Relaxed structures: Hf4NiSi

One point defect at a time was put into Hf4NiSi: Si vacancy; Hf vacancy. The perfect cell has 24 atoms. Its lattice was held, and the atoms relaxed.

Hf4NiSi (I422), relaxed in PBEsol:
{"group": "I422", "cell": {"a": 6.384, "c": 5.246}, "sites": [["Hf", "8j", 0.1604, 0.3396, 0.75], ["Ni", "2a", 0, 0, 0], ["Si", "2b", 0, 0, 0.5]]}

A neutral Si vacancy in Hf4NiSi (I422), 24-atom cell, relaxed in r2SCAN:
{"group": "I422", "cell": {"a": 9.074, "c": 10.638}, "sites": [["Hf", "16k", 0.0811, 0.242, 0.3715], ["Hf", "16k", 0.0947, 0.2549, 0.8788], ["Ni", "4c", 0, 0.5, 0], ["Ni", "4e", 0, 0, 0.2353], ["Si", "2a", 0, 0, 0], ["Si", "4d", 0, 0.5, 0.25]]}

A neutral Si vacancy in Hf4NiSi (I422), 24-atom cell, relaxed in PBEsol:
{"group": "I422", "cell": {"a": 9.029, "c": 10.491}, "sites": [["Hf", "16k", 0.0823, 0.2421, 0.3722], ["Hf", "16k", 0.095, 0.2542, 0.8791], ["Ni", "4c", 0, 0.5, 0], ["Ni", "4e", 0, 0, 0.2383], ["Si", "2a", 0, 0, 0], ["Si", "4d", 0, 0.5, 0.25]]}

A neutral Hf vacancy in Hf4NiSi (I422), 24-atom cell, relaxed in r2SCAN:
23
Lattice="0 6.4164 -5.3191 0 6.4164 5.3191 6.4164 0 -5.3191" pbc="T T T"
Si 6.406 6.463 -8.035
Hf 5.302 4.253 -6.782
Hf 4.252 7.471 -6.68
Si 3.255 3.198 -5.263
Ni 6.41 6.289 -5.255
Si 3.127 9.613 -5.22
Hf 5.681 2.473 -3.989
Hf 1.028 4.236 -3.989
Hf 4.2 5.405 -4.025
Hf 2.197 7.408 -3.953
Hf 5.354 8.562 -3.989
Hf 4.28 11.816 -4.013
Si 6.405 6.335 -2.759
Ni 3.302 3.219 -2.696
Ni 3.081 9.618 -2.723
Hf 1.035 2.128 -1.43
Hf 2.127 11.721 -1.394
Hf 2.096 5.336 -1.265
Hf 4.262 7.461 -1.298
Hf 5.336 4.243 -1.229
Hf 1.045 8.511 -1.197
Ni 0.011 0.093 0.037
Hf 2.192 7.488 1.354

A neutral Hf vacancy in Hf4NiSi (I422), 24-atom cell, relaxed in PBEsol:
23
Lattice="0 6.3844 -5.2456 0 6.3844 5.2456 6.3844 0 -5.2456" pbc="T T T"
Si 6.367 6.438 -7.928
Hf 5.284 4.236 -6.678
Hf 4.222 7.43 -6.585
Si 3.246 3.175 -5.186
Ni 6.375 6.272 -5.196
Si 3.107 9.567 -5.151
Hf 4.171 5.381 -3.968
Hf 4.249 11.758 -3.958
Hf 5.677 2.485 -3.934
Hf 1.022 4.214 -3.934
Hf 2.189 7.363 -3.9
Hf 5.332 8.525 -3.934
Si 6.375 6.299 -2.718
Ni 3.08 9.567 -2.672
Ni 3.262 3.203 -2.64
Hf 1.021 2.119 -1.408
Hf 2.127 11.663 -1.377
Hf 4.238 7.414 -1.283
Hf 5.311 4.213 -1.215
Hf 2.086 5.319 -1.246
Hf 1.044 8.477 -1.19
Ni 0.01 0.07 0.017
Hf 2.181 7.441 1.335
